Relaxed structures: NaCN

In NaCN, a fraction x of the N atoms was replaced by P. Every composition used one cell of 12 atoms with 4 of these sites, and the atoms and the lattice relaxed.

NaCN (Pmmn), relaxed in r2SCAN (VASP):
{"group": "Pmmn", "origin": 2, "cell": {"a": 3.59, "b": 5.373, "c": 4.844}, "sites": [["C", "2b", 0.25, 0.75, 0.376], ["N", "2b", 0.25, 0.75, 0.1338], ["Na", "2a", 0.25, 0.25, 0.2168]]}

NaCN (Pmmn), relaxed in PBEsol (GPAW):
{"group": "Pmmn", "origin": 2, "cell": {"a": 3.576, "b": 5.388, "c": 4.849}, "sites": [["C", "2b", 0.25, 0.75, 0.3777], ["N", "2b", 0.25, 0.75, 0.1352], ["Na", "2a", 0.25, 0.25, 0.2178]]}

Na4C4PN3 (Fmm2), unstable to distortion according to a learned potential, relaxed in PBEsol (GPAW):
{"group": "Fmm2", "cell": {"a": 7.671, "b": 10.929, "c": 10.111}, "sites": [["C", "4a", 0, 0, 0.058], ["C", "4a", 0, 0, 0.5732], ["C", "8b", 0.25, 0.25, 0.4218], ["N", "4a", 0, 0, 0.6896], ["N", "8b", 0.25, 0.25, 0.3053], ["Na", "8c", 0, 0.2397, 0.6227], ["Na", "8d", 0.2117, 0, 0.8827], ["P", "4a", 0, 0, 0.2142]]}

Na4C4PN3 (Fmm2), unstable to distortion according to a learned potential, relaxed in HSE06 (VASP):
{"group": "Fmm2", "cell": {"a": 7.811, "b": 11.179, "c": 10.148}, "sites": [["C", "4a", 0, 0, 0.0553], ["C", "4a", 0, 0, 0.5738], ["C", "8b", 0.25, 0.25, 0.4224], ["N", "4a", 0, 0, 0.6892], ["N", "8b", 0.25, 0.25, 0.3069], ["Na", "8c", 0, 0.2383, 0.6278], ["Na", "8d", 0.2106, 0, 0.8792], ["P", "4a", 0, 0, 0.2093]]}

Na2C2PN (Pmm2), relaxed in r2SCAN (VASP):
{"group": "Pmm2", "cell": {"a": 3.948, "b": 5.516, "c": 5.362}, "sites": [["C", "1b", 0, 0.5, 0.6773], ["C", "1c", 0.5, 0, 0.3772], ["N", "1b", 0, 0.5, 0.8965], ["Na", "1a", 0, 0, 0.6608], ["Na", "1d", 0.5, 0.5, 0.3041], ["P", "1c", 0.5, 0, 0.0841]]}

Na2C2PN (Pmm2), relaxed in PBEsol (GPAW):
{"group": "Pmm2", "cell": {"a": 3.948, "b": 5.418, "c": 5.384}, "sites": [["C", "1b", 0, 0.5, 0.6814], ["C", "1c", 0.5, 0, 0.3704], ["N", "1b", 0, 0.5, 0.9002], ["Na", "1a", 0, 0, 0.6489], ["Na", "1d", 0.5, 0.5, 0.3228], ["P", "1c", 0.5, 0, 0.0763]]}

Na2C2PN (Pmm2), relaxed in HSE06 (VASP):
{"group": "Pmm2", "cell": {"a": 4.06, "b": 5.52, "c": 5.447}, "sites": [["C", "1b", 0, 0.5, 0.6686], ["C", "1c", 0.5, 0, 0.3774], ["N", "1b", 0, 0.5, 0.8834], ["Na", "1a", 0, 0, 0.6517], ["Na", "1d", 0.5, 0.5, 0.3291], ["P", "1c", 0.5, 0, 0.0898]]}

Na4C4P3N (Fmm2), unstable to distortion according to a learned potential, relaxed in PBEsol (GPAW):
{"group": "Fmm2", "cell": {"a": 8.326, "b": 10.541, "c": 11.175}, "sites": [["C", "4a", 0, 0, 0.0771], ["C", "4a", 0, 0, 0.6217], ["C", "8b", 0.25, 0.25, 0.4258], ["N", "4a", 0, 0, 0.7271], ["Na", "8c", 0, 0.2403, 0.556], ["Na", "8d", 0.2003, 0, 0.912], ["P", "4a", 0, 0, 0.2196], ["P", "8b", 0.25, 0.25, 0.2835]]}

NaCP (Pmmn), relaxed in r2SCAN (VASP):
{"group": "Pmmn", "origin": 2, "cell": {"a": 4.392, "b": 5.187, "c": 6.102}, "sites": [["C", "2b", 0.25, 0.75, 0.3579], ["Na", "2a", 0.25, 0.25, 0.4257], ["P", "2b", 0.25, 0.75, 0.0994]]}

NaCP (Pmmn), relaxed in PBEsol (GPAW):
{"group": "Pmmn", "origin": 2, "cell": {"a": 4.278, "b": 5.107, "c": 5.894}, "sites": [["C", "2b", 0.25, 0.75, 0.3443], ["Na", "2a", 0.25, 0.25, 0.4201], ["P", "2b", 0.25, 0.75, 0.0741]]}
